Relaxed structures: Ge

Hydrostatic pressure was applied to Ge. The atoms and the lattice relaxed at each pressure.

Ge (Fd-3m), relaxed in RPBE (GPAW):
{"group": "Fd-3m", "origin": 2, "cell": {"a": 5.819}, "sites": [["Ge", "8b", 0.125, 0.125, 0.625]]}

Ge (Fd-3m), relaxed in SCAN (VASP):
{"group": "Fd-3m", "origin": 2, "cell": {"a": 5.662}, "sites": [["Ge", "8b", 0.125, 0.125, 0.625]]}

Ge (Fd-3m), at 1 GPa, relaxed in RPBE (GPAW):
{"group": "Fd-3m", "origin": 2, "cell": {"a": 5.785}, "sites": [["Ge", "8b", 0.125, 0.125, 0.625]]}

Ge (Fd-3m), at 1 GPa, relaxed in SCAN (VASP):
{"group": "Fd-3m", "origin": 2, "cell": {"a": 5.639}, "sites": [["Ge", "8b", 0.125, 0.125, 0.625]]}

Ge (Fd-3m), at 2 GPa, relaxed in RPBE (GPAW):
{"group": "Fd-3m", "origin": 2, "cell": {"a": 5.755}, "sites": [["Ge", "8b", 0.125, 0.125, 0.625]]}

Ge (Fd-3m), at 2 GPa, relaxed in SCAN (VASP):
{"group": "Fd-3m", "origin": 2, "cell": {"a": 5.617}, "sites": [["Ge", "8b", 0.125, 0.125, 0.625]]}

Ge (Fd-3m), at 4 GPa, relaxed in PBEsol (Quantum ESPRESSO):
{"group": "Fd-3m", "origin": 2, "cell": {"a": 5.573}, "sites": [["Ge", "8b", 0.125, 0.125, 0.625]]}

Ge (Fd-3m), at 4 GPa, relaxed in RPBE (GPAW):
{"group": "Fd-3m", "origin": 2, "cell": {"a": 5.7}, "sites": [["Ge", "8b", 0.125, 0.125, 0.625]]}

Ge (Fd-3m), at 4 GPa, relaxed in SCAN (VASP):
{"group": "Fd-3m", "origin": 2, "cell": {"a": 5.575}, "sites": [["Ge", "8b", 0.125, 0.125, 0.625]]}

Ge (Fd-3m), at 4 GPa, relaxed in LDA (SIESTA):
{"group": "Fd-3m", "origin": 2, "cell": {"a": 5.574}, "sites": [["Ge", "8b", 0.125, 0.125, 0.625]]}
